Crystal record: Mg6ZnO7 (C2/m)

The starting structure is that of MgO (Fm-3m), with 1/7 of the Mg replaced by Zn in one ordered arrangement.

Method
PBEsol: plane-wave DFT (VASP), gave the structure
SevenNet-l3i5: machine-learned potential, relaxed for itself
r2SCAN+D3(BJ): meta-GGA DFT (VASP), at the PBEsol geometry

Computing times, on virtual CPUs of a shared server
Method | k-points | One run
PBEsol (VASP) | 9×9×3 | 2.9 min on 2 CPUs
r2SCAN+D3(BJ) (VASP) | 9×9×3 | 9.3 min on 4 CPUs
SevenNet-l3i5 | n/a | 2.2 s on 1 CPU
One run is the wall time to compute the 14-atom cell from scratch, at fixed geometry with those k-points, plus any analysis of its bands, orbitals and charges, which differs between methods.

Structure
data_Mg6ZnO7
_symmetry_space_group_name_H-M 'C2/m'
_symmetry_Int_Tables_number 12
_cell_length_a 9.892
_cell_length_b 2.985
_cell_length_c 8.948
_cell_angle_alpha 90
_cell_angle_beta 95.75
_cell_angle_gamma 90
loop_
_atom_site_label
_atom_site_fract_x
_atom_site_fract_y
_atom_site_fract_z
O1 0.0714 0 0.7831
O2 0 0.5 0.5
O3 0.6466 0 0.0732
O4 0.2146 0 0.3571
Mg1 0.5721 0 0.285
Mg2 0.1428 0 0.5701
Mg3 0.2877 0 0.1431
Zn1 0 0 0

Mg has 6 O at 2.10 to 2.12 Å; Zn has 6 O at 2.13 to 2.14 Å.

Stability
At 0 K, SevenNet-l3i5 finds no imaginary vibration in a supercell of 56 atoms.

Properties
Property | Method and value
Band gap (eV) | PBEsol gives 3.66, r2SCAN+D3(BJ) gives 4.52
Formation energy (eV/atom) | PBEsol gives −2.621, SevenNet-l3i5 gives −2.503
Volume per atom (Å³) | PBEsol gives 9.39, SevenNet-l3i5 gives 9.72
Bulk modulus (GPa) | SevenNet-l3i5 gives 143
Harmonic-mean electron mass (m_e) | PBEsol gives 0.338

In PBEsol the gap is indirect; the valence edge is mainly O p and Zn d; the conduction edge is mainly O s, Mg s and Zn s.